Monoclinic BaNbSbO6 from first principles

BaNbSbO6 was derived from BaNb2O6 (C2/m) by replacing 50% of the Nb by Sb in an ordered pattern.

How was it computed?
Our DFT code relaxed the cell in r2SCAN, with our DFT code's soft PAW datasets, plane waves to 500 eV, Gaussian smearing of 0.02 eV. That geometry also served for G0W0@PBEsol (VASP). A copy was also relaxed with PBEsol (our DFT code).

Computing times, on virtual CPUs of a shared AMD EPYC server
Method | k-points | One run
r2SCAN (our DFT code) | 7×7×4 | 94 s on 1 CPU
PBEsol (our DFT code) | 7×7×4 | 74 s on 1 CPU
mBEEF (VASP) | 7×7×4 | not given
r2SCAN+D3(BJ) (our DFT code) | 7×7×4 | 67 s on 1 CPU
HISS (our DFT code) | 4×4×2 | 68 s on 1 CPU
HSE06 (VASP) | 4×4×2 | not given
G0W0@PBEsol (VASP) | 4×4×2 | not given
evGW0@r2SCAN (VASP) | 4×4×2 | not given
G0W0+BSE (VASP) | 6×6×3 | not given
One run is the wall time to compute the 9-atom cell from scratch, at fixed geometry with those k-points, plus any analysis of its bands, orbitals and charges, which differs between methods. Semilocal runs correct the energies, forces and stresses of HISS (our DFT code) and HSE06 (VASP) for a coarse k-mesh, and a single run's time leaves them out. The time of a method with +BSE in its name includes its semilocal bands and screening, but not the run whose gap it borrows.

The G0W0@PBEsol gap is rough, as its basis and k-mesh aren't fully converged. Spin-orbit coupling is left out of the properties listed below, though the crystal holds Sb.

Where are the atoms?
data_BaNbSbO6
_symmetry_space_group_name_H-M 'Cm'
_symmetry_Int_Tables_number 8
_cell_length_a 10.066
_cell_length_b 3.952
_cell_length_c 7.886
_cell_angle_alpha 90
_cell_angle_beta 114.21
_cell_angle_gamma 90
loop_
_atom_site_label
_atom_site_fract_x
_atom_site_fract_y
_atom_site_fract_z
O1 0.0058 0 0.6668
O2 0.9966 0 0.3463
O3 0.293 0 0.4421
O4 0.6958 0 0.5545
O5 0.3195 0 0.841
O6 0.7 0 0.1572
Sb1 0.1691 0 0.6012
Nb1 0.8255 0 0.3975
Ba1 0.9948 0 0.9935

What is known of its stability?
At 0 K, r2SCAN finds no imaginary vibration at the zone centre. Its r2SCAN energy of mixing from BaNb2O6 and BaSb2O6 in the C2/m structure is +22 meV/atom.

What does the calculation predict?
Property | r2SCAN | G0W0@PBEsol | PBEsol
Band gap (eV) | 3.50 | 4.93 | 2.92
Formation energy (eV/atom) | −2.483 | n/a | −2.330
Volume per atom (Å³) | 15.89 | n/a | 15.78
Mean static permittivity | 13.0 | n/a | 14.0

In r2SCAN the gap is indirect; the valence edge is mainly O p. The self-consistent evGW0@r2SCAN in the program VASP gives a band gap of 5.43 eV. Excitons were added by the Bethe-Salpeter equation (G0W0+BSE, in VASP), on r2SCAN bands moved rigidly to the gap of G0W0@PBEsol. In tests, such excitons' binding energies lay 10 to 90% above those of published calculations. The ions are held still. In a polar crystal their screening weakens the real binding, at times severalfold if it is well under 1 eV. The equation's k-mesh and limited bands can put its refractive index 5% off, or 10% near the absorption edge. Too narrow a borrowed gap puts the excitons too low by as much, and an index too high. In G0W0+BSE, the lowest direct exciton's binding energy is 1.33 eV, the lowest bright exciton's energy is 3.82 eV and the mean refractive index at 589 nm is 1.98. The binding energy counts from the smallest direct gap, and that exciton is dark or weak.